CuGaOS (P3m1)

CuGaOS was derived from AgInOS (P3m1; itself made from ZnO by substitution) by replacing In by Ga, then replacing Ag by Cu.

How was it computed?
PBEsol: plane-wave DFT (VASP), gave the structure
SevenNet-l3i5: machine-learned potential, relaxed for itself

Computing times, on virtual CPUs of a shared server
Method | k-points | One run
PBEsol (VASP) | 13×13×6 | 2 min on 1 CPU
SevenNet-l3i5 | n/a | under 1 s on 1 CPU
One run is the wall time to compute the 4-atom cell from scratch, at fixed geometry with those k-points, plus any analysis of its bands, orbitals and charges, which differs between methods.

A machine-learned potential finds that this structure, once disturbed, distorts and gains at least 58 meV per atom. The density of states is a broadened average over interpolated bands, and can be 20% or more from the value at the Fermi level itself. In a related crystal, the mean Fermi velocity still moved on a denser k-mesh. The formation energy's elemental references include the S8 molecule. The Fermi velocity is from interpolated bands, which at times puts it 10 to 20% too low.

Where are the atoms?
The crystal is trigonal (P3m1). Its primitive cell in JSON:
{"lattice_angstrom": [[3.4623, 0.0, 0.0], [-1.7312, 2.9984, 0.0], [0.0, 0.0, 5.7189]], "species": ["O", "S", "Cu", "Ga"], "fractional": [[0.6667, 0.3333, 0.3921], [0.0, 0.0, 0.8753], [0.6667, 0.3333, 0.0184], [0.0, 0.0, 0.4747]]}

What is known of its stability?
At 0 K, SevenNet-l3i5 finds it unstable, with imaginary vibration in a supercell of 16 atoms (down to 26i cm⁻¹).

What does the calculation predict?
Formation energy (eV/atom): PBEsol gives −0.749, SevenNet-l3i5 gives −0.699
Volume per atom (Å³): PBEsol gives 14.84, SevenNet-l3i5 gives 15.25
Bulk modulus (GPa): SevenNet-l3i5 gives 71
Density of states at E_F (states/eV per atom): PBEsol gives 0.31
Mean Fermi velocity (10⁵ m/s): PBEsol gives 3.6

It has no band gap in PBEsol, and the states at the Fermi level are mainly Cu d and S p.